Orthorhombic NbCu from first principles

This crystal was derived from TaCu (Pmmn) by replacing Ta by Nb.

How was it computed?
r2SCAN: meta-GGA DFT (our DFT code), gave the structure
PBEsol: plane-wave DFT (our DFT code), relaxed for itself

Computing times, on virtual CPUs of a shared AMD EPYC server
Method | k-points | One run
r2SCAN (our DFT code) | 12×10×6 | 54 s on 1 CPU
PBEsol (our DFT code) | 12×10×6 | 29 s on 1 CPU
rSCAN (GPAW) | 12×10×6 | not given
SCAN+rVV10 (VASP) | 12×10×6 | not given
HSE06 (our DFT code) | 10×8×5 | 64 s on 2 CPUs
PBEsol+DMFT (w2dynamics) | 16×14×8 | not given
One run is the wall time to compute the 4-atom cell from scratch, at fixed geometry with those k-points, plus any analysis of its bands, orbitals and charges, which differs between methods. DMFT's k-points and times are for primitive cells, which can have fewer atoms, and one run covers its bands and all the iterations of its loop.

The plasma energy is the unscreened one, from the bands' slopes on the Fermi surface, which was sampled on a fine grid of its own, and not on the k-mesh. It is not the plasmon's energy, which is shifted by transitions between bands. Among metals that have been measured, Drude fits to optical data mostly come within 10% of such values for simple and noble metals. They are up to about 40% lower for transition metals and their compounds, and lower still for strongly correlated ones. The mean over directions is a root mean square. The resistivity is only the part that phonons cause in a perfect, ordered crystal, by the Boltzmann equation with harmonic phonons and no thermal expansion. In tests, half of 74 compounds measured 1.1 to 2 times r2SCAN's value, or 1.2 to 2.1 times PBEsol's, in part from their defects. A quarter measured more, carbides often several times as much, and a few about a third less than was computed. The mean over directions is the inverse of the mean conductivity, and is near a polycrystal's value.

Where are the atoms?
The crystal is orthorhombic (Pmmn). Its primitive cell in fractional coordinates:
a, b, c = 2.951, 3.554, 5.767 Å; α, β, γ = 90°, 90°, 90°
Cu 0 0 0.6069
Cu 0.5 0.5 0.3931
Nb 0 0 0.1427
Nb 0.5 0.5 0.8573

What is known of its stability?
At 0 K, r2SCAN finds no imaginary vibration in a supercell of 128 atoms. In r2SCAN it is unstable against its elements.

What does the calculation predict?
Property | r2SCAN | PBEsol
Formation energy (eV/atom) | 0.115 | 0.123
Volume per atom (Å³) | 15.12 | 14.80
Resistivity from phonons at 300 K (mean over directions), in μΩ cm | 30.6 | 32.3
Drude plasma energy (mean over directions), in eV | 4.32 | 4.35

It has no band gap in r2SCAN, and the states at the Fermi level are mainly Nb d. It has none in HSE06 either. Dynamical mean-field theory (PBEsol+DMFT in w2dynamics; U = 3 eV and J = 0.48 eV on Nb d) describes the paramagnet at 600 K. Such results depend on U and J. The paramagnet is a Fermi liquid. It has a mass enhancement of 1.1 and no large unscreened d moment.